Relaxed structures: Li2AuGa

Hydrostatic pressure was applied to Li2AuGa. The atoms and the lattice relaxed at each pressure.

Li2AuGa (F-43m), at 5 GPa, relaxed in r2SCAN:
{"group": "F-43m", "cell": {"a": 6.046}, "sites": [["Au", "4c", 0.25, 0.25, 0.25], ["Ga", "4a", 0, 0, 0], ["Li", "4b", 0, 0, 0.5], ["Li", "4d", 0.25, 0.25, 0.75]]}

Li2AuGa (F-43m), at 10 GPa, relaxed in r2SCAN:
{"group": "F-43m", "cell": {"a": 5.949}, "sites": [["Au", "4c", 0.25, 0.25, 0.25], ["Ga", "4a", 0, 0, 0], ["Li", "4b", 0, 0, 0.5], ["Li", "4d", 0.25, 0.25, 0.75]]}

Li2AuGa (F-43m), at 15 GPa, relaxed in r2SCAN:
{"group": "F-43m", "cell": {"a": 5.87}, "sites": [["Au", "4c", 0.25, 0.25, 0.25], ["Ga", "4a", 0, 0, 0], ["Li", "4b", 0, 0, 0.5], ["Li", "4d", 0.25, 0.25, 0.75]]}
